Relaxed structures: Nb4CN2

In Nb4CN2, every Nb atom was replaced by Ti, Zr or Hf. Each began in the structure of Nb4CN2, and the atoms and the lattice relaxed within its symmetry.

Nb4CN2 (I-4m2), relaxed in r2SCAN (our DFT code):
{"group": "I-4m2", "cell": {"a": 4.413, "c": 8.725}, "sites": [["C", "2d", 0, 0.5, 0.75], ["N", "2a", 0, 0, 0], ["N", "2c", 0, 0.5, 0.25], ["Nb", "4e", 0, 0, 0.2486], ["Nb", "4f", 0, 0.5, 0.5018]]}

Nb4CN2 (I-4m2), relaxed in rev-vdW-DF2 (VASP):
{"group": "I-4m2", "cell": {"a": 4.428, "c": 8.778}, "sites": [["C", "2d", 0, 0.5, 0.75], ["N", "2a", 0, 0, 0], ["N", "2c", 0, 0.5, 0.25], ["Nb", "4e", 0, 0, 0.2474], ["Nb", "4f", 0, 0.5, 0.5016]]}

Nb4CN2 (I-4m2), relaxed in SOGGA (VASP):
{"group": "I-4m2", "cell": {"a": 4.366, "c": 8.668}, "sites": [["C", "2d", 0, 0.5, 0.75], ["N", "2a", 0, 0, 0], ["N", "2c", 0, 0.5, 0.25], ["Nb", "4e", 0, 0, 0.2449], ["Nb", "4f", 0, 0.5, 0.501]]}

Nb4CN2 (I-4m2), relaxed in r2SCAN+D3(BJ)-ATM+SOC (our DFT code):
{"group": "I-4m2", "cell": {"a": 4.403, "c": 8.705}, "sites": [["C", "2d", 0, 0.5, 0.75], ["N", "2a", 0, 0, 0], ["N", "2c", 0, 0.5, 0.25], ["Nb", "4e", 0, 0, 0.2489], ["Nb", "4f", 0, 0.5, 0.5016]]}

Nb4CN2 (I-4m2), relaxed in HSE06 (our DFT code):
{"group": "I-4m2", "cell": {"a": 4.385, "c": 8.669}, "sites": [["C", "2d", 0, 0.5, 0.75], ["N", "2a", 0, 0, 0], ["N", "2c", 0, 0.5, 0.25], ["Nb", "4e", 0, 0, 0.2478], ["Nb", "4f", 0, 0.5, 0.5017]]}

Nb4CN2 (I-4m2), relaxed in HSEsol (our DFT code):
{"group": "I-4m2", "cell": {"a": 4.362, "c": 8.627}, "sites": [["C", "2d", 0, 0.5, 0.75], ["N", "2a", 0, 0, 0], ["N", "2c", 0, 0.5, 0.25], ["Nb", "4e", 0, 0, 0.2473], ["Nb", "4f", 0, 0.5, 0.5014]]}

Ti4CN2 (I-4m2), relaxed in PBEsol (our DFT code):
{"group": "I-4m2", "cell": {"a": 4.207, "c": 8.525}, "sites": [["C", "2d", 0, 0.5, 0.75], ["N", "2a", 0, 0, 0], ["N", "2c", 0, 0.5, 0.25], ["Ti", "4e", 0, 0, 0.2341], ["Ti", "4f", 0, 0.5, 0.0012]]}

Ti4CN2 (I-4m2), relaxed in rev-vdW-DF2 (VASP):
{"group": "I-4m2", "cell": {"a": 4.232, "c": 8.579}, "sites": [["C", "2d", 0, 0.5, 0.75], ["N", "2a", 0, 0, 0], ["N", "2c", 0, 0.5, 0.25], ["Ti", "4e", 0, 0, 0.2346], ["Ti", "4f", 0, 0.5, 0.0011]]}

Ti4CN2 (I-4m2), relaxed in SOGGA (VASP):
{"group": "I-4m2", "cell": {"a": 4.2, "c": 8.508}, "sites": [["C", "2d", 0, 0.5, 0.75], ["N", "2a", 0, 0, 0], ["N", "2c", 0, 0.5, 0.25], ["Ti", "4e", 0, 0, 0.2344], ["Ti", "4f", 0, 0.5, 0.0013]]}

Ti4CN2 (I-4m2), relaxed in r2SCAN+D3(BJ)-ATM+SOC (our DFT code):
{"group": "I-4m2", "cell": {"a": 4.224, "c": 8.56}, "sites": [["C", "2d", 0, 0.5, 0.75], ["N", "2a", 0, 0, 0], ["N", "2c", 0, 0.5, 0.25], ["Ti", "4e", 0, 0, 0.2345], ["Ti", "4f", 0, 0.5, 0.0008]]}

Ti4CN2 (I-4m2), relaxed in HSE06 (our DFT code):
{"group": "I-4m2", "cell": {"a": 4.212, "c": 8.536}, "sites": [["C", "2d", 0, 0.5, 0.75], ["N", "2a", 0, 0, 0], ["N", "2c", 0, 0.5, 0.25], ["Ti", "4e", 0, 0, 0.2336], ["Ti", "4f", 0, 0.5, 0.0004]]}

Ti4CN2 (I-4m2), relaxed in HSEsol (our DFT code):
{"group": "I-4m2", "cell": {"a": 4.185, "c": 8.483}, "sites": [["C", "2d", 0, 0.5, 0.75], ["N", "2a", 0, 0, 0], ["N", "2c", 0, 0.5, 0.25], ["Ti", "4e", 0, 0, 0.2336], ["Ti", "4f", 0, 0.5, 0.0007]]}

Zr4CN2 (I-4m2), relaxed in rev-vdW-DF2 (VASP):
{"group": "I-4m2", "cell": {"a": 4.603, "c": 9.321}, "sites": [["C", "2d", 0, 0.5, 0.75], ["N", "2a", 0, 0, 0], ["N", "2c", 0, 0.5, 0.25], ["Zr", "4e", 0, 0, 0.2366], ["Zr", "4f", 0, 0.5, 0.0005]]}

Zr4CN2 (I-4m2), relaxed in SOGGA (VASP):
{"group": "I-4m2", "cell": {"a": 4.569, "c": 9.25}, "sites": [["C", "2d", 0, 0.5, 0.75], ["N", "2a", 0, 0, 0], ["N", "2c", 0, 0.5, 0.25], ["Zr", "4e", 0, 0, 0.2362], ["Zr", "4f", 0, 0.5, 0.0008]]}

Zr4CN2 (I-4m2), relaxed in r2SCAN+D3(BJ)-ATM+SOC (our DFT code):
{"group": "I-4m2", "cell": {"a": 4.603, "c": 9.324}, "sites": [["C", "2d", 0, 0.5, 0.75], ["N", "2a", 0, 0, 0], ["N", "2c", 0, 0.5, 0.25], ["Zr", "4e", 0, 0, 0.2365], ["Zr", "4f", 0, 0.5, 0.0003]]}

Zr4CN2 (I-4m2), relaxed in HSE06 (our DFT code):
{"group": "I-4m2", "cell": {"a": 4.59, "c": 9.312}, "sites": [["C", "2d", 0, 0.5, 0.75], ["N", "2a", 0, 0, 0], ["N", "2c", 0, 0.5, 0.25], ["Zr", "4e", 0, 0, 0.2355], ["Zr", "4f", 0, 0.5, 0.5]]}

Zr4CN2 (I-4m2), relaxed in HSEsol (our DFT code):
{"group": "I-4m2", "cell": {"a": 4.564, "c": 9.259}, "sites": [["C", "2d", 0, 0.5, 0.75], ["N", "2a", 0, 0, 0], ["N", "2c", 0, 0.5, 0.25], ["Zr", "4e", 0, 0, 0.2356], ["Zr", "4f", 0, 0.5, 0.0003]]}

Hf4CN2 (I-4m2), relaxed in rev-vdW-DF2 (VASP):
{"group": "I-4m2", "cell": {"a": 4.539, "c": 9.152}, "sites": [["C", "2d", 0, 0.5, 0.75], ["Hf", "4e", 0, 0, 0.239], ["Hf", "4f", 0, 0.5, 0.5001], ["N", "2a", 0, 0, 0], ["N", "2c", 0, 0.5, 0.25]]}

Hf4CN2 (I-4m2), relaxed in SOGGA (VASP):
{"group": "I-4m2", "cell": {"a": 4.506, "c": 9.088}, "sites": [["C", "2d", 0, 0.5, 0.75], ["Hf", "4e", 0, 0, 0.2383], ["Hf", "4f", 0, 0.5, 0.0002], ["N", "2a", 0, 0, 0], ["N", "2c", 0, 0.5, 0.25]]}

Hf4CN2 (I-4m2), relaxed in r2SCAN+D3(BJ)-ATM+SOC (our DFT code):
{"group": "I-4m2", "cell": {"a": 4.537, "c": 9.146}, "sites": [["C", "2d", 0, 0.5, 0.75], ["Hf", "4e", 0, 0, 0.2392], ["Hf", "4f", 0, 0.5, 0.5003], ["N", "2a", 0, 0, 0], ["N", "2c", 0, 0.5, 0.25]]}

Hf4CN2 (I-4m2), relaxed in HSE06 (our DFT code):
{"group": "I-4m2", "cell": {"a": 4.546, "c": 9.183}, "sites": [["C", "2d", 0, 0.5, 0.75], ["Hf", "4e", 0, 0, 0.2381], ["Hf", "4f", 0, 0.5, 0.5006], ["N", "2a", 0, 0, 0], ["N", "2c", 0, 0.5, 0.25]]}

Hf4CN2 (I-4m2), relaxed in HSEsol (our DFT code):
{"group": "I-4m2", "cell": {"a": 4.516, "c": 9.123}, "sites": [["C", "2d", 0, 0.5, 0.75], ["Hf", "4e", 0, 0, 0.238], ["Hf", "4f", 0, 0.5, 0.5003], ["N", "2a", 0, 0, 0], ["N", "2c", 0, 0.5, 0.25]]}

Zr4CN2 (I-4m2), held on the lattice of Nb4CN2, relaxed in r2SCAN (our DFT code):
{"group": "I-4m2", "cell": {"a": 4.413, "c": 8.725}, "sites": [["C", "2d", 0, 0.5, 0.75], ["N", "2a", 0, 0, 0], ["N", "2c", 0, 0.5, 0.25], ["Zr", "4e", 0, 0, 0.2441], ["Zr", "4f", 0, 0.5, 0.0011]]}

Zr4CN2 (I-4m2), held on the lattice of Nb4CN2, relaxed in PBEsol (our DFT code):
{"group": "I-4m2", "cell": {"a": 4.379, "c": 8.694}, "sites": [["C", "2d", 0, 0.5, 0.75], ["N", "2a", 0, 0, 0], ["N", "2c", 0, 0.5, 0.25], ["Zr", "4e", 0, 0, 0.2439], ["Zr", "4f", 0, 0.5, 0.0013]]}

Zr4CN2 (I-4m2), held on the lattice of Nb4CN2, relaxed in rev-vdW-DF2 (VASP):
{"group": "I-4m2", "cell": {"a": 4.428, "c": 8.777}, "sites": [["C", "2d", 0, 0.5, 0.75], ["N", "2a", 0, 0, 0], ["N", "2c", 0, 0.5, 0.25], ["Zr", "4e", 0, 0, 0.2439], ["Zr", "4f", 0, 0.5, 0.0011]]}

Zr4CN2 (I-4m2), held on the lattice of Nb4CN2, relaxed in SOGGA (VASP):
{"group": "I-4m2", "cell": {"a": 4.366, "c": 8.668}, "sites": [["C", "2d", 0, 0.5, 0.75], ["N", "2a", 0, 0, 0], ["N", "2c", 0, 0.5, 0.25], ["Zr", "4e", 0, 0, 0.2442], ["Zr", "4f", 0, 0.5, 0.0014]]}

Zr4CN2 (I-4m2), held on the lattice of Nb4CN2, relaxed in r2SCAN+D3(BJ)-ATM+SOC (our DFT code):
{"group": "I-4m2", "cell": {"a": 4.403, "c": 8.705}, "sites": [["C", "2d", 0, 0.5, 0.75], ["N", "2a", 0, 0, 0], ["N", "2c", 0, 0.5, 0.25], ["Zr", "4e", 0, 0, 0.2444], ["Zr", "4f", 0, 0.5, 0.0011]]}

Zr4CN2 (I-4m2), held on the lattice of Nb4CN2, relaxed in HSE06 (our DFT code):
{"group": "I-4m2", "cell": {"a": 4.385, "c": 8.669}, "sites": [["C", "2d", 0, 0.5, 0.75], ["N", "2a", 0, 0, 0], ["N", "2c", 0, 0.5, 0.25], ["Zr", "4e", 0, 0, 0.2434], ["Zr", "4f", 0, 0.5, 0.001]]}

Zr4CN2 (I-4m2), held on the lattice of Nb4CN2, relaxed in HSEsol (our DFT code):
{"group": "I-4m2", "cell": {"a": 4.362, "c": 8.627}, "sites": [["C", "2d", 0, 0.5, 0.75], ["N", "2a", 0, 0, 0], ["N", "2c", 0, 0.5, 0.25], ["Zr", "4e", 0, 0, 0.2435], ["Zr", "4f", 0, 0.5, 0.0012]]}
